Relaxed structures: ZrPdTe4

One point defect at a time was put into ZrPdTe4: Te-on-Zr antisite; Te interstitial. The perfect cell has 24 atoms. Its lattice was held, and the atoms relaxed.

A neutral Te-on-Zr antisite in ZrPdTe4 (P-3m1), 24-atom cell, relaxed in r2SCAN+rVV10 (VASP):
{"group": "P-3m1", "cell": {"a": 8.014, "c": 12.135}, "sites": [["Pd", "1b", 0, 0, 0.5], ["Pd", "3f", 0, 0.5, 0.5], ["Te", "1a", 0, 0, 0], ["Te", "2d", "1/3", "2/3", 0.3852], ["Te", "2d", "1/3", "2/3", 0.8543], ["Te", "6i", 0.167, 0.3339, 0.612], ["Te", "6i", 0.1716, 0.3432, 0.1485], ["Zr", "3e", 0, 0.5, 0]]}

A neutral Te-on-Zr antisite in ZrPdTe4 (P-3m1), 24-atom cell, relaxed in rev-vdW-DF2 (VASP):
{"group": "P-3m1", "cell": {"a": 7.992, "c": 11.943}, "sites": [["Pd", "1b", 0, 0, 0.5], ["Pd", "3f", 0, 0.5, 0.5], ["Te", "1a", 0, 0, 0], ["Te", "2d", "1/3", "2/3", 0.3815], ["Te", "2d", "1/3", "2/3", 0.8502], ["Te", "6i", 0.167, 0.3339, 0.6155], ["Te", "6i", 0.173, 0.3461, 0.1532], ["Zr", "3e", 0, 0.5, 0]]}

A neutral Te interstitial in ZrPdTe4 (P-3m1), 24-atom cell, relaxed in r2SCAN+rVV10 (VASP):
{"group": "P3m1", "cell": {"a": 8.014, "c": 12.135}, "sites": [["Pd", "1b", "1/3", "2/3", 0.5187], ["Pd", "3d", 0.34, 0.17, 0.5172], ["Te", "1a", 0, 0, 0.1327], ["Te", "1a", 0, 0, 0.6228], ["Te", "1b", "1/3", "2/3", 0.2482], ["Te", "1c", "2/3", "1/3", 0.3992], ["Te", "1c", "2/3", "1/3", 0.8381], ["Te", "3d", 0.1626, 0.3252, 0.4052], ["Te", "3d", 0.1733, 0.3466, 0.8433], ["Te", "3d", 0.5, 0, 0.629], ["Te", "3d", 0.5202, 0.0404, 0.1262], ["Zr", "1b", "1/3", "2/3", 0.0029], ["Zr", "3d", 0.3225, 0.1612, 0.9806]]}

A neutral Te interstitial in ZrPdTe4 (P-3m1), 24-atom cell, relaxed in rev-vdW-DF2 (VASP):
{"group": "P3m1", "cell": {"a": 7.992, "c": 11.943}, "sites": [["Pd", "1b", "1/3", "2/3", 0.5176], ["Pd", "3d", 0.34, 0.17, 0.516], ["Te", "1a", 0, 0, 0.1412], ["Te", "1a", 0, 0, 0.6258], ["Te", "1b", "1/3", "2/3", 0.2465], ["Te", "1c", "2/3", "1/3", 0.3937], ["Te", "1c", "2/3", "1/3", 0.8395], ["Te", "3d", 0.1609, 0.3218, 0.4018], ["Te", "3d", 0.1726, 0.3453, 0.8398], ["Te", "3d", 0.5006, 0.0013, 0.6306], ["Te", "3d", 0.5216, 0.0433, 0.1296], ["Zr", "1b", "1/3", "2/3", 0.0002], ["Zr", "3d", 0.3172, 0.1586, 0.9829]]}
